Computed properties of CuHg2AlSe4 (I-42m)

CuHg2AlSe4 was derived from AgHg2AlSe4 (I-42m) by replacing Ag by Cu.

VASP relaxed the cell in r2SCAN, with PBE PAW potentials (Al, Cu, Se, Hg), a 520 eV cutoff, Gaussian smearing of 0.02 eV. That geometry also served for the hybrid HSE06 (VASP). A copy was also relaxed with PBEsol (VASP) and the machine-learned potential PET-OMat-S.

Computing times, on virtual CPUs of a shared Intel Xeon server
Method | k-points | One run
r2SCAN (VASP) | 6×6×6 | 4.9 min on 4 CPUs
PBEsol (VASP) | 6×6×6 | 3.2 min on 1 CPU
OFR2 (VASP) | 6×6×6 | 3.7 min on 2 CPUs
B3PW91 (VASP) | 3×3×3 | 3.6 min on 12 CPUs
HSE06 (VASP) | 3×3×3 | 3.1 min on 12 CPUs
PET-OMat-S | n/a | under 1 s on 1 CPU
One run is the wall time to compute the 8-atom cell from scratch, at fixed geometry with those k-points, plus any analysis of its bands, orbitals and charges, which differs between methods. Semilocal runs correct the energies, forces and stresses of B3PW91 (VASP) and HSE06 (VASP) for a coarse k-mesh, and a single run's time leaves them out.

Spin-orbit coupling is left out of the properties listed below, though the crystal holds Hg. The HSE06 k-mesh is coarse, which can put its gap about 0.1 eV off.

The crystal is tetragonal (I-42m). Its primitive cell in fractional coordinates:
a, b, c = 7.251, 7.251, 7.251 Å; α, β, γ = 132.58°, 132.58°, 69.32°
Al 0.5 0.5 0
Se 0.1443 0.6411 0
Se 0.3589 0.3589 0.5031
Se 0.6411 0.1443 0
Se 0.8557 0.8557 0.4969
Cu 0 0 0
Hg 0.25 0.75 0.5
Hg 0.75 0.25 0.5

Al has 4 Se at 2.42 Å; Cu has 4 Se at 2.44 Å; Hg has 4 Se at 2.67 Å.

Band gap (eV): r2SCAN gives 0.20, HSE06 gives 0.86, PBEsol gives 0.00
Formation energy (eV/atom): r2SCAN gives −0.489, PBEsol gives −0.391, PET-OMat-S gives −0.399
Volume per atom (Å³): r2SCAN gives 25.36, PBEsol gives 24.92, PET-OMat-S gives 26.19
Bulk modulus (GPa): PET-OMat-S gives 51

The r2SCAN gap is so narrow that the bands may be crossed or inverted. The hybrid B3PW91 in the program VASP disagrees on the band gap, giving 1.11 eV.

At 0 K, PET-OMat-S finds no imaginary vibration in a supercell of 64 atoms.